Relaxed structures: BaCuSi2P3

In BaCuSi2P3, one Si atom in 8 was replaced by Al or Pb. All runs used one cell of 28 atoms, in which the atoms and the lattice relaxed.

BaCuSi2P3 (P21/m), relaxed in r2SCAN+rVV10:
{"group": "P2_1/m", "cell": {"a": 4.52, "b": 10.162, "c": 6.893, "beta": 109.09}, "sites": [["Ba", "2e", 0.2235, 0.75, 0.0037], ["Cu", "2e", 0.4261, 0.75, 0.5904], ["P", "2e", 0.0821, 0.25, 0.6343], ["P", "4f", 0.3761, 0.0535, 0.2427], ["Si", "4f", 0.232, 0.0594, 0.5286]]}

BaCuSi2P3 (P21/m), relaxed in HSE06:
{"group": "P2_1/m", "cell": {"a": 4.58, "b": 10.188, "c": 6.951, "beta": 109.19}, "sites": [["Ba", "2e", 0.2065, 0.75, 0.9891], ["Cu", "2e", 0.186, 0.25, 0.597], ["P", "2e", 0.4587, 0.25, 0.3674], ["P", "4f", 0.131, 0.0518, 0.7538], ["Si", "4f", 0.2964, 0.5582, 0.5268]]}

BaCuSi2P3 (P21/m), relaxed in B3LYP:
{"group": "P2_1/m", "cell": {"a": 4.728, "b": 10.345, "c": 7.081, "beta": 108.36}, "sites": [["Ba", "2e", 0.1737, 0.75, 0.9716], ["Cu", "2e", 0.2333, 0.25, 0.6256], ["P", "2e", 0.4737, 0.25, 0.3788], ["P", "4f", 0.1245, 0.0506, 0.7458], ["Si", "4f", 0.2969, 0.5577, 0.5235]]}

Al substituting for Si in BaCuSi2P3 (P21/m), 1 in 8, relaxed in r2SCAN:
28
Lattice="2.3015 -0.03 -6.551 -9.1664 0.023 0.0191 -0.026 10.2284 0.0375" pbc="T T T"
Ba -1.298 7.607 -6.5
Ba -5.877 7.719 -6.443
P -5.593 0.543 -4.997
P -1.141 0.563 -4.927
P -1.158 4.527 -4.913
P -5.715 4.586 -4.898
P 1.004 7.648 -4.085
P -3.507 7.669 -4.1
Cu -0.523 2.545 -3.878
Cu -5.161 2.554 -3.899
Si -4.45 5.742 -3.421
Si 0.105 5.684 -3.443
Si -4.455 9.603 -3.419
Si 0.035 9.572 -3.424
Al -6.949 0.599 -3.06
Si -2.445 0.634 -3.085
Si -7.034 4.517 -3.052
Si -2.465 4.501 -3.064
Cu -1.67 7.663 -2.671
Cu -6.405 7.718 -2.585
P -7.942 2.603 -2.364
P -3.379 2.558 -2.399
P -1.184 5.65 -1.587
P -5.79 5.7 -1.592
P -1.252 9.667 -1.561
P -5.641 9.625 -1.507
Ba -0.971 2.546 -0.006
Ba -5.609 2.555 -0.042

Al substituting for Si in BaCuSi2P3 (P21/m), 1 in 8, relaxed in PBEsol:
28
Lattice="2.2617 -0.02 -6.3744 -9.0184 0.0168 0.0148 -0.0188 10.1493 0.0236" pbc="T T T"
Ba 1.252 2.502 -6.314
P -1.133 0.548 -4.873
P -5.519 0.551 -4.919
P -1.14 4.509 -4.866
P -5.626 4.554 -4.849
P -3.409 7.614 -4.028
P 1.068 7.596 -4.02
Cu -5.168 2.55 -3.753
Cu -0.714 2.532 -3.691
Si 0.116 5.658 -3.379
Si 0.045 9.494 -3.361
Si -4.386 5.701 -3.347
Si -4.397 9.526 -3.346
Al -6.851 0.607 -2.956
Si -2.397 0.631 -2.996
Si -6.914 4.464 -2.972
Si -2.406 4.471 -2.98
Cu -1.544 7.601 -2.65
Cu -6.11 7.633 -2.615
P -3.357 2.543 -2.309
P -7.895 2.587 -2.278
P -5.688 5.633 -1.482
P -1.139 5.611 -1.489
P -1.219 9.592 -1.469
P -5.546 9.555 -1.405
Ba -5.557 2.547 -0.013
Ba -3.492 7.564 0.006
Ba -7.991 7.693 0.023

Al substituting for Si in BaCuSi2P3 (P21/m), 1 in 8, relaxed in r2SCAN+rVV10:
28
Lattice="2.2765 -0.0235 -6.4578 -9.1021 0.0198 0.0064 -0.0222 10.2079 0.0282" pbc="T T T"
Ba 1.288 2.518 -6.429
Ba -5.82 7.705 -6.407
P -5.566 0.543 -4.958
P -1.139 0.552 -4.896
P -1.151 4.53 -4.887
P -5.677 4.583 -4.874
P -3.473 7.656 -4.059
P 1.021 7.637 -4.048
Cu -0.619 2.541 -3.785
Cu -5.177 2.555 -3.831
Si -4.424 5.732 -3.386
Si 0.107 5.682 -3.41
Si -4.435 9.584 -3.386
Si 0.039 9.554 -3.393
Al -6.913 0.604 -3.016
Si -2.427 0.634 -3.044
Si -6.989 4.505 -3.022
Si -2.442 4.495 -3.026
Cu -1.604 7.65 -2.665
Cu -6.274 7.687 -2.607
P -3.367 2.556 -2.365
P -7.918 2.602 -2.337
P -1.17 5.638 -1.543
P -5.75 5.673 -1.547
P -5.61 9.611 -1.469
P -1.241 9.655 -1.521
Ba -5.585 2.559 -0.026
Ba -3.553 7.616 0.015

Al substituting for Si in BaCuSi2P3 (P21/m), 1 in 8, relaxed in HSE06:
28
Lattice="2.3062 -0.032 -6.5422 -9.2066 0.0204 0.0115 -0.0233 10.2125 0.0417" pbc="T T T"
Ba -1.33 7.597 -6.472
Ba -5.922 7.703 -6.43
P -5.625 0.518 -5.004
P -1.156 0.536 -4.929
P -1.17 4.541 -4.907
P -5.754 4.597 -4.895
P 0.991 7.637 -4.093
P -3.556 7.652 -4.111
Cu -5.171 2.547 -3.896
Cu -0.518 2.538 -3.862
Si -4.472 5.718 -3.415
Si 0.108 5.669 -3.433
Si -4.473 9.593 -3.418
Si 0.044 9.566 -3.42
Al -6.976 0.598 -3.063
Si -2.458 0.62 -3.089
Si -7.071 4.521 -3.051
Si -2.479 4.501 -3.064
Cu -1.726 7.643 -2.652
Cu -6.432 7.707 -2.596
P -3.369 2.549 -2.387
P -7.958 2.601 -2.349
P -1.186 5.618 -1.583
P -5.806 5.669 -1.587
P -1.242 9.668 -1.564
P -5.652 9.628 -1.505
Ba -5.618 2.538 -0.059
Ba -0.958 2.541 -0.015

Pb substituting for Si in BaCuSi2P3 (P21/m), 1 in 8, relaxed in r2SCAN:
28
Lattice="2.3682 -0.0418 -6.6085 -9.3201 0.0726 0.0584 -0.0815 10.333 0.0365" pbc="T T T"
Ba 1.329 2.584 -6.574
Ba -1.337 7.616 -6.504
Ba -5.996 7.817 -6.46
P -5.5 0.574 -5.099
P -1.147 0.615 -4.934
P -5.834 4.606 -4.853
P -1.164 4.578 -4.923
P -3.614 7.736 -4.169
P 0.997 7.739 -4.098
Cu -5.034 2.577 -4.035
Cu -0.551 2.597 -3.821
Si 0.11 5.767 -3.466
Si -0.207 9.53 -3.486
Si -4.479 9.713 -3.462
Si -4.517 5.79 -3.429
Si -2.47 0.645 -3.091
Pb -7.244 0.652 -3.066
Si -2.51 4.575 -3.096
Si -7.199 4.684 -3.036
Cu -1.883 7.747 -2.651
Cu -6.547 7.817 -2.533
P -3.371 2.6 -2.418
P -8.208 2.894 -2.185
P -5.871 5.797 -1.6
P -1.23 5.754 -1.633
P -1.341 9.736 -1.56
P -5.63 9.665 -1.512
Ba -5.65 2.647 -0.106

Pb substituting for Si in BaCuSi2P3 (P21/m), 1 in 8, relaxed in PBEsol:
28
Lattice="2.3126 -0.0267 -6.4868 -9.1222 0.0576 0.0498 -0.064 10.2336 0.0185" pbc="T T T"
Ba 1.244 2.53 -6.38
Ba -1.249 7.534 -6.428
P -5.411 0.584 -5.047
P -1.152 0.607 -4.91
P -1.143 4.542 -4.904
P -5.707 4.554 -4.84
P -3.499 7.664 -4.151
P 1.074 7.671 -4.113
Cu -4.981 2.555 -3.914
Cu -0.729 2.574 -3.665
Si -0.188 9.417 -3.482
Si -4.426 5.74 -3.389
Si 0.12 5.741 -3.442
Si -4.403 9.613 -3.421
Si -2.417 0.633 -3.018
Pb -7.113 0.669 -2.964
Si -2.432 4.534 -3.029
Si -7.034 4.61 -2.994
Cu -1.76 7.649 -2.664
Cu -6.224 7.739 -2.622
P -3.321 2.578 -2.323
P -8.127 2.885 -2.104
P -1.158 5.7 -1.557
P -5.745 5.733 -1.529
P -1.28 9.621 -1.51
P -5.49 9.579 -1.423
Ba -5.576 2.652 -0.08
Ba -8.106 7.797 0.046

Pb substituting for Si in BaCuSi2P3 (P21/m), 1 in 8, relaxed in r2SCAN+rVV10:
28
Lattice="2.3431 -0.0359 -6.5233 -9.2591 0.0689 0.0441 -0.0772 10.2976 0.0283" pbc="T T T"
Ba 1.295 2.562 -6.453
Ba -1.318 7.593 -6.449
Ba -5.941 7.794 -6.429
P -5.48 0.572 -5.065
P -1.154 0.604 -4.909
P -1.16 4.571 -4.899
P -5.794 4.594 -4.835
P -3.583 7.711 -4.133
P 1.011 7.717 -4.077
Cu -5.029 2.567 -3.979
Cu -0.625 2.586 -3.748
Si -0.203 9.497 -3.463
Si -4.491 5.771 -3.398
Si 0.111 5.757 -3.439
Si -4.46 9.681 -3.432
Si -2.456 0.639 -3.051
Si -2.488 4.561 -3.058
Pb -7.209 0.659 -3.021
Si -7.154 4.663 -3.015
Cu -1.837 7.717 -2.638
Cu -6.453 7.792 -2.552
P -3.356 2.592 -2.381
P -8.185 2.89 -2.162
P -1.212 5.73 -1.591
P -5.84 5.772 -1.567
P -5.599 9.643 -1.472
P -1.325 9.706 -1.524
Ba -5.627 2.653 -0.096

Pb substituting for Si in BaCuSi2P3 (P21/m), 1 in 8, relaxed in HSE06:
28
Lattice="2.3706 -0.0337 -6.5954 -9.3566 0.0576 0.0487 -0.0653 10.3214 0.0298" pbc="T T T"
Ba -1.369 7.627 -6.479
Ba -6.042 7.794 -6.436
P -5.529 0.548 -5.1
P -1.158 0.589 -4.936
P -5.865 4.631 -4.862
P -1.17 4.599 -4.923
P -3.645 7.721 -4.17
P 0.98 7.729 -4.094
Cu -5.065 2.583 -4.03
Cu -0.535 2.595 -3.83
Si 0.112 5.752 -3.452
Si -0.161 9.553 -3.478
Si -4.484 9.704 -3.461
Si -4.533 5.772 -3.426
Pb -7.255 0.638 -3.087
Si -2.486 0.631 -3.1
Si -2.52 4.573 -3.102
Si -7.219 4.682 -3.042
Cu -1.91 7.72 -2.627
Cu -6.563 7.795 -2.541
P -3.364 2.592 -2.417
P -8.196 2.87 -2.201
P -1.23 5.711 -1.625
P -5.875 5.757 -1.596
P -1.325 9.744 -1.575
P -5.643 9.679 -1.519
Ba -5.648 2.616 -0.126
Ba -1.022 2.631 -0.002

Pb substituting for Si in BaCuSi2P3 (P21/m), 1 in 8, relaxed in B3LYP:
28
Lattice="2.5313 -0.0548 -6.7954 -9.6456 0.0656 0.1737 -0.0758 10.4884 0.061" pbc="T T T"
Ba -1.474 7.727 -6.509
Ba -6.313 7.895 -6.372
P -5.618 0.535 -5.151
P -1.141 0.592 -4.972
P -1.172 4.677 -4.95
P -6.032 4.722 -4.832
Cu -5.116 2.626 -4.201
P -3.751 7.837 -4.151
Cu -0.322 2.64 -4.089
P 0.996 7.85 -4.087
Si 0.154 5.831 -3.488
Si -0.124 9.708 -3.501
Si -4.558 9.859 -3.468
Si -4.631 5.858 -3.424
Si -2.532 0.641 -3.16
Si -2.584 4.638 -3.152
Pb -7.409 0.624 -3.141
Si -7.417 4.773 -3.011
P -3.417 2.626 -2.495
Cu -2.069 7.837 -2.48
Cu -6.839 7.928 -2.313
P -8.331 2.898 -2.22
P -1.251 5.782 -1.681
P -6.009 5.84 -1.595
P -1.334 9.909 -1.619
P -5.753 9.842 -1.533
Ba -5.705 2.583 -0.14
Ba -0.909 2.711 -0.115
